Relaxed structures: Mg2Si

Films of Mg2Si with (110) faces were cut to different thicknesses. Each has the bulk's composition, and bare surfaces. The in-plane lattice was held at the bulk's, and all atoms relaxed.

The (110) surface of Mg2Si (Fm-3m), 4.5 Å film, relaxed in PBEsol (Quantum ESPRESSO):
6
Lattice="4.4717 0 0 0 6.324 0 0 0 15.2346" pbc="T T F"
Si 2.236 3.162 6.536
Mg 0 1.681 6.616
Mg 0 4.643 6.616
Mg 2.236 1.481 8.619
Mg 2.236 4.843 8.619
Si 0 0 8.699

The (110) surface of Mg2Si (Fm-3m), 6.7 Å film, relaxed in PBEsol (Quantum ESPRESSO):
9
Lattice="4.4717 0 0 0 6.324 0 0 0 17.4693" pbc="T T F"
Si 2.236 3.162 6.407
Mg 0 1.719 6.585
Mg 0 4.605 6.585
Si 0 0 8.735
Mg 2.236 1.652 8.735
Mg 2.236 4.672 8.735
Mg 0 1.719 10.884
Mg 0 4.605 10.884
Si 2.236 3.162 11.063

The (110) surface of Mg2Si (Fm-3m), 8.9 Å film, relaxed in PBEsol (Quantum ESPRESSO):
12
Lattice="4.4717 0 0 0 6.324 0 0 0 19.7039" pbc="T T F"
Si 2.236 3.162 6.497
Mg 0 1.704 6.598
Mg 0 4.62 6.598
Si 0 0 8.673
Mg 2.236 1.597 8.736
Mg 2.236 4.727 8.736
Mg 0 1.565 10.968
Si 2.236 3.162 11.031
Mg 0 4.759 10.968
Mg 2.236 1.458 13.106
Mg 2.236 4.866 13.106
Si 0 0 13.207

The (110) surface of Mg2Si (Fm-3m), 11.2 Å film, relaxed in PBEsol (Quantum ESPRESSO):
15
Lattice="4.4717 0 0 0 6.324 0 0 0 21.9385" pbc="T T F"
Si 2.236 3.162 6.447
Mg 0 1.712 6.589
Mg 0 4.612 6.589
Si 0 0 8.697
Mg 2.236 1.618 8.715
Mg 2.236 4.706 8.715
Mg 0 1.602 10.969
Si 2.236 3.162 10.969
Mg 0 4.722 10.969
Si 0 0 13.242
Mg 2.236 1.618 13.223
Mg 2.236 4.706 13.223
Mg 0 1.712 15.349
Mg 0 4.612 15.349
Si 2.236 3.162 15.491
